Relaxed structures: In6GaN2As5

In In6GaN2As5, one In atom in 18 (site 2 of 6) was replaced by Ti, Cd or Sn. All runs used one cell of 42 atoms, in which the atoms and the lattice relaxed.

In6GaN2As5 (Cm), relaxed in r2SCAN:
{"group": "Cm", "cell": {"a": 7.009, "b": 4.046, "c": 23.523, "beta": 95.69}, "sites": [["As", "2a", 0.0704, 0.5, 0.711], ["As", "2a", 0.2138, 0.5, 0.1414], ["As", "2a", 0.3576, 0.5, 0.5729], ["As", "2a", 0.4328, 0, 0.2983], ["As", "2a", 0.4949, 0.5, 0.9846], ["Ga", "2a", 0.0356, 0.5, 0.6069], ["In", "2a", 0.1148, 0, 0.3444], ["In", "2a", 0.1765, 0.5, 0.0295], ["In", "2a", 0.2523, 0, 0.7568], ["In", "2a", 0.3198, 0.5, 0.4594], ["In", "2a", 0.3957, 0, 0.187], ["In", "2a", 0.4572, 0.5, 0.8717], ["N", "2a", 0.1456, 0, 0.4367], ["N", "2a", 0.2831, 0, 0.8493]]}

In6GaN2As5 (started in Cm), relaxed in PBEsol (doubtful: it relaxed to a cell whose proportions differ from the given one's by over 8%):
{"group": "R3m", "cell": {"a": 4.026, "c": 70.191}, "sites": [["As", "3a", 0, 0, 0.4328], ["As", "3a", 0, 0, 0.5703], ["As", "3a", 0, 0, 0.7138], ["As", "3a", 0, 0, 0.8575], ["As", "3a", 0, 0, 0.9948], ["Ga", "3a", 0, 0, 0.5356], ["In", "3a", 0, 0, 0.115], ["In", "3a", 0, 0, 0.2524], ["In", "3a", 0, 0, 0.3958], ["In", "3a", 0, 0, 0.6766], ["In", "3a", 0, 0, 0.8198], ["In", "3a", 0, 0, 0.9571], ["N", "3a", 0, 0, 0.1457], ["N", "3a", 0, 0, 0.2832]]}

Ti substituting for In (site 2 of 6) in In6GaN2As5 (Cm), 1 in 18, spin-polarized, relaxed in r2SCAN:
42
Lattice="6.0418 3.4882 0 -6.0418 3.4883 0.0001 -2.0142 1.1629 23.4555" pbc="T T T"
As -2.011 3.489 0.36
As 2.011 3.49 0.36
As 0 6.974 0.36
In -6.042 3.49 3.03
In -2.016 3.487 3.03
In 2.015 3.487 3.03
N -2.014 1.162 3.533
N -4.027 4.651 3.533
N -0.001 4.651 3.53
In 4.028 4.65 5.704
In -4.027 4.652 5.705
In -0.001 4.652 5.702
As -4.029 2.325 6.776
As 0 2.326 6.776
As -2.013 5.813 6.781
Ga -4.028 2.325 9.211
Ga 0 2.326 9.211
Ga -2.014 5.814 9.218
As -6.039 3.49 10.019
As -2.014 3.485 10.019
As 2.011 3.49 10.019
In -2.014 3.495 12.671
In 2.02 3.485 12.671
In -0.006 6.973 12.671
N 4.028 4.631 13.217
N -4.01 4.661 13.217
N -0.018 4.661 13.217
In 4.028 4.623 15.364
In -4.004 4.665 15.364
In -0.024 4.665 15.364
As -4.028 2.326 16.434
As 0 2.326 16.434
As -2.014 5.814 16.599
In -4.028 2.325 19.039
In 0 2.326 19.039
Ti -2.014 5.814 19.055
As 2.125 3.424 20.125
As -2.014 3.617 20.124
As -0.112 6.912 20.124
In -6.038 3.49 22.779
In -2.014 3.484 22.779
In 2.01 3.49 22.779

Ti substituting for In (site 2 of 6) in In6GaN2As5 (Cm), 1 in 18, spin-polarized, relaxed in PBEsol (doubtful: it relaxed to a cell whose proportions differ from the given one's by over 8%):
42
Lattice="6.0059 3.4675 0 -6.0059 3.4675 0.0001 -2.0022 1.1559 23.4589" pbc="T T T"
As -1.996 3.471 0.366
As 1.995 3.472 0.366
As 0 6.928 0.366
In -6.006 3.469 3.028
In -2.004 3.467 3.028
In 2.003 3.467 3.028
N -4.004 4.624 3.524
N -0.001 4.624 3.521
N 4.004 4.623 3.523
In -4.003 4.624 5.686
In -0.001 4.624 5.684
In 4.004 4.622 5.686
As -4.005 2.311 6.784
As 0 2.312 6.784
As -2.002 5.779 6.79
Ga -4.004 2.312 9.219
Ga 0 2.312 9.219
Ga -2.002 5.779 9.227
As -6.003 3.469 10.033
As -2.002 3.464 10.033
As 1.999 3.469 10.033
In -2.002 3.47 12.684
In 2.004 3.466 12.684
In -0.002 6.934 12.684
N -3.988 4.632 13.213
N -0.015 4.632 13.213
N 4.004 4.606 13.213
In -3.977 4.639 15.357
In -0.026 4.638 15.357
In 4.004 4.593 15.357
As -4.004 2.312 16.439
As 0 2.312 16.439
As -2.002 5.779 16.611
In -4.004 2.312 19.041
In 0 2.312 19.04
Ti -2.003 5.78 19.045
As 2.124 3.397 20.138
As -2.002 3.609 20.137
As -0.123 6.864 20.137
In -5.998 3.473 22.775
In -2.002 3.458 22.775
In 1.993 3.473 22.776

Cd substituting for In (site 2 of 6) in In6GaN2As5 (Cm), 1 in 18, relaxed in r2SCAN:
42
Lattice="6.0405 3.4875 0 -6.0404 3.4874 -0.0001 -2.0132 1.1623 23.5267" pbc="T T T"
As -2.006 3.492 0.382
As 2.006 3.492 0.382
As 0 6.966 0.382
In -6.04 3.488 3.019
In -2.014 3.487 3.019
In 2.013 3.487 3.019
N -2.014 1.163 3.557
N -4.028 4.65 3.557
N 0.001 4.65 3.557
In -2.013 1.164 5.72
In -4.028 4.649 5.72
In 0.001 4.649 5.72
As -4.027 2.325 6.81
As 0 2.325 6.811
As -2.013 5.812 6.804
Ga -4.027 2.325 9.25
Ga 0 2.325 9.25
Ga -2.013 5.812 9.242
As -2.013 3.491 10.05
As 2.017 3.486 10.05
As -0.003 6.973 10.05
In -6.036 3.49 12.706
In -2.013 3.482 12.706
In 2.009 3.49 12.706
N -2.013 1.183 13.239
N -4.045 4.639 13.239
N 0.019 4.639 13.239
In -2.013 1.177 15.405
In -4.04 4.643 15.405
In 0.013 4.643 15.405
As -2.013 5.812 16.438
As -4.027 2.325 16.55
As 0 2.325 16.55
Cd -2.013 5.812 18.987
In -4.027 2.325 19.18
In 0 2.325 19.18
As -2.013 3.546 20.223
As 2.065 3.458 20.223
As -0.051 6.945 20.223
In -6.03 3.493 22.821
In -2.013 3.476 22.821
In 2.004 3.493 22.82

Cd substituting for In (site 2 of 6) in In6GaN2As5 (Cm), 1 in 18, relaxed in PBEsol (doubtful: it relaxed to a cell whose proportions differ from the given one's by over 8%):
42
Lattice="6.0063 3.4677 0 -6.0063 3.4678 -0.0001 -2.0018 1.1558 23.5266" pbc="T T T"
As -1.994 3.473 0.388
As 1.993 3.473 0.388
As -0.001 6.925 0.388
In -6.007 3.469 3.029
In -2.003 3.468 3.029
In 2.002 3.468 3.029
N 0 4.624 3.549
N -2.003 1.157 3.55
N -4.005 4.624 3.55
In -2.002 1.158 5.707
In -4.006 4.623 5.707
In 0.001 4.623 5.706
As -4.005 2.312 6.817
As 0 2.312 6.817
As -2.002 5.78 6.809
Ga -2.002 5.78 9.244
Ga -4.004 2.312 9.254
Ga 0 2.312 9.254
As -2.002 3.471 10.06
As 2.005 3.466 10.06
As -0.003 6.934 10.06
In -6.005 3.468 12.714
In -2.002 3.466 12.714
In 2.002 3.468 12.714
N -2.002 1.175 13.234
N -4.02 4.614 13.234
N 0.017 4.614 13.234
In -2.001 1.175 15.392
In -4.02 4.613 15.391
In 0.018 4.613 15.392
As -2.001 5.779 16.439
As -4.003 2.311 16.561
As 0.001 2.311 16.561
Cd -2.001 5.779 18.962
In -4.004 2.312 19.183
In 0 2.311 19.183
As 2.071 3.428 20.223
As -2.002 3.546 20.223
As -0.068 6.896 20.223
In -5.995 3.474 22.813
In -2.002 3.455 22.813
In 1.991 3.474 22.812

Sn substituting for In (site 2 of 6) in In6GaN2As5 (Cm), 1 in 18, relaxed in r2SCAN:
42
Lattice="6.0815 3.5112 0 -6.0815 3.5112 -0.0001 -2.0269 1.1702 23.4333" pbc="T T T"
As -6.081 3.522 0.37
As -2.037 3.505 0.37
As 2.037 3.505 0.371
In -6.081 3.513 3.058
In -2.028 3.51 3.058
In 2.029 3.51 3.058
N -2.027 1.17 3.537
N -4.054 4.682 3.537
N 0 4.682 3.533
In -2.027 1.17 5.713
In -4.054 4.682 5.713
In 0 4.682 5.71
As -4.055 2.341 6.765
As 0 2.342 6.765
As -2.027 5.852 6.766
Ga -4.055 2.341 9.202
Ga 0 2.341 9.202
Ga -2.027 5.852 9.204
As -6.08 3.512 9.999
As -2.027 3.509 9.999
As 2.026 3.512 9.999
In -2.027 3.523 12.65
In 2.038 3.505 12.65
In -0.01 7.017 12.65
N -4.038 4.691 13.198
N -0.015 4.691 13.198
N 4.055 4.663 13.198
In -2.027 1.176 15.336
In -4.059 4.679 15.336
In 0.005 4.679 15.336
As -4.054 2.341 16.408
As 0 2.341 16.408
As -2.027 5.852 16.463
In -4.054 2.341 18.986
In 0 2.341 18.986
Sn -2.027 5.852 19.066
As -6.075 3.515 20.117
As -2.027 3.504 20.117
As 2.021 3.515 20.117
In -2.027 3.526 22.793
In 2.041 3.503 22.793
In -0.013 7.015 22.793

Sn substituting for In (site 2 of 6) in In6GaN2As5 (Cm), 1 in 18, relaxed in PBEsol (doubtful: it relaxed to a cell whose proportions differ from the given one's by over 8%):
42
Lattice="6.0546 3.4958 -0.0002 -6.0545 3.4956 0.0004 -2.0192 1.1658 23.3988" pbc="T T T"
As -6.054 3.509 0.375
As -2.029 3.489 0.375
As 2.03 3.489 0.375
In -6.055 3.497 3.053
In -2.02 3.495 3.053
In 2.019 3.495 3.053
N -2.019 1.165 3.524
N -4.036 4.661 3.524
N -0.001 4.661 3.52
In -2.019 1.165 5.69
In -4.037 4.662 5.69
In -0.001 4.662 5.687
As -0.001 2.332 6.76
As -2.018 5.826 6.763
As 2.017 5.826 6.76
Ga -4.037 2.331 9.196
Ga -0.001 2.331 9.196
Ga -2.018 5.826 9.2
As -6.053 3.497 9.994
As -2.019 3.494 9.994
As 2.016 3.497 9.994
In -2.019 3.503 12.643
In 2.024 3.492 12.643
In -0.007 6.988 12.643
N 4.036 4.646 13.172
N -4.023 4.669 13.172
N -0.014 4.669 13.172
In -2.019 1.171 15.309
In -4.041 4.659 15.309
In 0.004 4.659 15.309
As -4.037 2.331 16.383
As -0.001 2.331 16.382
As -2.019 5.826 16.435
In -4.037 2.331 18.953
In 0 2.331 18.953
Sn -2.019 5.826 19.037
As -6.042 3.503 20.094
As -2.019 3.481 20.094
As 2.005 3.503 20.093
In -2.019 3.513 22.753
In 2.032 3.488 22.753
In -0.016 6.983 22.753
